Crystal record: K2CdCl4 (I4/mmm)

This crystal was derived from Cs2CdCl4 (I4/mmm) by replacing Cs by K.

Method
r2SCAN: meta-GGA DFT (VASP), gave the structure
HSE06@PBE: hybrid DFT (GPAW), at the r2SCAN geometry
PBEsol: plane-wave DFT (VASP), relaxed for itself
PET-OMat-S: machine-learned potential, relaxed for itself

Computing times, on virtual CPUs of a shared Intel Xeon server
Method | k-points | One run
r2SCAN (VASP) | 5×5×5 | not given
PBEsol (VASP) | 5×5×5 | not given
rSCAN (GPAW) | 5×5×5 | 17 min on 2 CPUs
HSE06@PBE (GPAW) | 3×3×3 | 2.6 min on 2 CPUs
PET-OMat-S | n/a | under 1 s on 1 CPU
One run is the wall time to compute the 7-atom cell from scratch, at fixed geometry with those k-points, plus any analysis of its bands, orbitals and charges, which differs between methods.

A machine-learned potential finds that this structure, once disturbed, distorts and gains at least 16 meV per atom.

Properties
Band gap (eV): r2SCAN gives 3.93, HSE06@PBE gives 4.49, PBEsol gives 3.22
Formation energy (eV/atom): r2SCAN gives −1.840, PBEsol gives −1.605, PET-OMat-S gives −1.736
Volume per atom (Å³): r2SCAN gives 30.06, PBEsol gives 29.50, PET-OMat-S gives 31.41
Bulk modulus (GPa): PBEsol gives 23, PET-OMat-S gives 20
Harmonic-mean electron mass (m_e): r2SCAN gives 0.506, PBEsol gives 0.489
Mean electronic permittivity: PBEsol gives 2.83
Shear modulus (GPa): PBEsol gives 9, PET-OMat-S gives 8

In r2SCAN the gap is indirect; the valence edge is mainly Cl p; the conduction edge is mainly Cd s.

Stability
At 0 K, PBEsol finds it unstable, with imaginary vibration at the zone centre (down to 29i cm⁻¹).

Structure
data_K2CdCl4
_symmetry_space_group_name_H-M 'I4/mmm'
_symmetry_Int_Tables_number 139
_cell_length_a 5.194
_cell_length_b 5.194
_cell_length_c 15.597
_cell_angle_alpha 90
_cell_angle_beta 90
_cell_angle_gamma 90
loop_
_atom_site_label
_atom_site_fract_x
_atom_site_fract_y
_atom_site_fract_z
Cl1 0 0 0.1661
Cl2 0 0.5 0
Cd1 0 0 0
K1 0 0 0.3621

Cd has 6 Cl at 2.59 to 2.60 Å.